Relaxed structures: ZnGeN2

In ZnGeN2, every Zn atom was replaced by Mg or Cd. Each began in the structure of ZnGeN2, and the atoms and the lattice relaxed within its symmetry.

ZnGeN2 (R3m), relaxed in LDA (VASP):
{"group": "R3m", "cell": {"a": 3.171, "c": 15.641}, "sites": [["Ge", "3a", 0, 0, 0.0062], ["N", "3a", 0, 0, 0.1207], ["N", "3a", 0, 0, 0.6272], ["Zn", "3a", 0, 0, 0.4959]]}

MgGeN2 (R3m), relaxed in PBEsol (Quantum ESPRESSO):
{"group": "R3m", "cell": {"a": 3.199, "c": 16.212}, "sites": [["Ge", "3a", 0, 0, 0.9916], ["Mg", "3a", 0, 0, 0.5038], ["N", "3a", 0, 0, 0.3715], ["N", "3a", 0, 0, 0.8831]]}

MgGeN2 (R3m), relaxed in LDA (VASP):
{"group": "R3m", "cell": {"a": 3.187, "c": 16.107}, "sites": [["Ge", "3a", 0, 0, 0.008], ["Mg", "3a", 0, 0, 0.4963], ["N", "3a", 0, 0, 0.1178], ["N", "3a", 0, 0, 0.6279]]}

CdGeN2 (R3m), relaxed in PBEsol (Quantum ESPRESSO):
{"group": "R3m", "cell": {"a": 3.293, "c": 17.22}, "sites": [["Cd", "3a", 0, 0, 0.5015], ["Ge", "3a", 0, 0, 0.0067], ["N", "3a", 0, 0, 0.1088], ["N", "3a", 0, 0, 0.633]]}

CdGeN2 (R3m), relaxed in LDA (VASP):
{"group": "R3m", "cell": {"a": 3.282, "c": 17.097}, "sites": [["Cd", "3a", 0, 0, 0.5014], ["Ge", "3a", 0, 0, 0.0063], ["N", "3a", 0, 0, 0.1097], ["N", "3a", 0, 0, 0.6326]]}

CdGeN2 (R3m), held on the lattice of ZnGeN2, relaxed in PBEsol (Quantum ESPRESSO):
{"group": "R3m", "cell": {"a": 3.181, "c": 15.747}, "sites": [["Cd", "3a", 0, 0, 0.5019], ["Ge", "3a", 0, 0, 0.0028], ["N", "3a", 0, 0, 0.1108], ["N", "3a", 0, 0, 0.6345]]}

CdGeN2 (R3m), held on the lattice of ZnGeN2, relaxed in LDA (VASP):
{"group": "R3m", "cell": {"a": 3.171, "c": 15.641}, "sites": [["Cd", "3a", 0, 0, 0.5017], ["Ge", "3a", 0, 0, 0.0025], ["N", "3a", 0, 0, 0.1117], ["N", "3a", 0, 0, 0.6341]]}
